Computed properties of ReNi2Pd2Cu3 (P4mm)

ReNi2Pd2Cu3 was derived from MnPd4Cu3 (P4/mmm) by making a 1 + 1 superlattice of Pd and Ni (001) planes, then replacing Mn by Re.

Method
The geometry is from PBEsol (VASP, 500 eV cutoff) under symmetry constraints. Single-point runs followed with PBEsol+SOC (VASP) and r2SCAN-L (VASP). Values from the machine-learned potential PET-OMat-S follow a separate relaxation.

Computing times, on virtual CPUs of a shared Intel Xeon server
Method | k-points | One run
PBEsol (VASP) | 10×10×5 | not given
PBEsol+SOC (VASP) | 10×10×5 | not given
r2SCAN-L (VASP) | 10×10×5 | not given
PET-OMat-S | n/a | under 1 s on 1 CPU
PBEsol+DMFT (w2dynamics) | 12×12×8 | 9.6 min on 16 CPUs
One run is the wall time to compute the 8-atom cell from scratch, at fixed geometry with those k-points, plus any analysis of its bands, orbitals and charges, which differs between methods. DMFT's k-points and times are for primitive cells, which can have fewer atoms, and one run covers its bands and all the iterations of its loop.

r2SCAN-L is an orbital-free form of r2SCAN, which takes the density's Laplacian in place of the kinetic energy density. The density of states is a broadened average over interpolated bands, and can be 20% or more from the value at the Fermi level itself. Bulk ReNi2Pd2Cu3 was computed with parallel spins. At its relaxed geometry under PBEsol, one antiparallel start ends about 15 meV per magnetic atom higher, and no other order was tried.

Structure
The crystal is tetragonal (P4mm). Its primitive cell in POSCAR format:
ReNi2Pd2Cu3
1.0
3.7798 0 0
0 3.7798 0
0 0 6.9085
Re Cu Ni Pd
1 3 2 2
Direct
0 0 0.0237
0 0 0.4807
0.5 0.5 0.018
0.5 0.5 0.4848
0 0.5 0.2488
0.5 0 0.2488
0 0.5 0.7476
0.5 0 0.7476

Stability
At 0 K, PET-OMat-S finds no imaginary vibration in a supercell of 64 atoms. In PBEsol it is unstable against its elements.

Properties
Formation energy (eV/atom): PBEsol gives 0.082, PET-OMat-S gives 0.077
Spin moment per atom (μB): PBEsol gives 0.19, PBEsol+SOC gives 0.12, r2SCAN-L gives 0.26
Volume per atom (Å³): PBEsol gives 12.34, PET-OMat-S gives 12.85
Bulk modulus (GPa): PET-OMat-S gives 179
Density of states at E_F (states/eV per atom): PBEsol gives 0.92, PBEsol+SOC gives 1.00, r2SCAN-L gives 0.61

It has no band gap in PBEsol, and the states at the Fermi level are mainly Re d and Ni d. Dynamical mean-field theory (PBEsol+DMFT in w2dynamics; U = 9.4 eV and J = 0.98 eV on Cu d; U = 8.5 eV and J = 0.93 eV on Ni d; U = 5.1 eV and J = 0.7 eV on Pd d) describes the paramagnet at 600 K. Such results depend on U and J. The paramagnet is a Fermi liquid. It has a mass enhancement of 1.2 and no large unscreened d moment.